Relaxed structures: FeNi2B

Biaxial strain was applied to FeNi2B in the (001) plane. Positive strain is tensile. The atoms and the rest of the lattice relaxed, so that the only stress is the imposed one.

FeNi2B (Pnma), +0.5% biaxial strain in the (001) plane, spin-polarized, relaxed in PBEsol (VASP):
{"group": "Pnma", "cell": {"a": 5.255, "b": 6.605, "c": 4.303}, "sites": [["B", "4c", 0.1184, 0.75, 0.4218], ["Fe", "4c", 0.0285, 0.25, 0.1331], ["Ni", "8d", 0.1799, 0.0636, 0.6443]]}

FeNi2B (Pnma), +1% biaxial strain in the (001) plane, spin-polarized, relaxed in PBEsol (VASP):
{"group": "Pnma", "cell": {"a": 5.282, "b": 6.638, "c": 4.283}, "sites": [["B", "4c", 0.1181, 0.75, 0.4202], ["Fe", "4c", 0.0289, 0.25, 0.1328], ["Ni", "8d", 0.1794, 0.064, 0.6438]]}

FeNi2B (Pnma), +1.5% biaxial strain in the (001) plane, spin-polarized, relaxed in PBEsol (VASP):
{"group": "Pnma", "cell": {"a": 5.308, "b": 6.671, "c": 4.264}, "sites": [["B", "4c", 0.1179, 0.75, 0.4187], ["Fe", "4c", 0.0292, 0.25, 0.1325], ["Ni", "8d", 0.1788, 0.0643, 0.6434]]}

FeNi2B (Pnma), +1.5% biaxial strain in the (001) plane, other dimensions held, spin-polarized, relaxed in PBEsol (VASP):
{"group": "Pnma", "cell": {"a": 5.308, "b": 6.671, "c": 4.323}, "sites": [["B", "4c", 0.1183, 0.75, 0.4204], ["Fe", "4c", 0.0292, 0.25, 0.1338], ["Ni", "8d", 0.179, 0.0644, 0.6446]]}
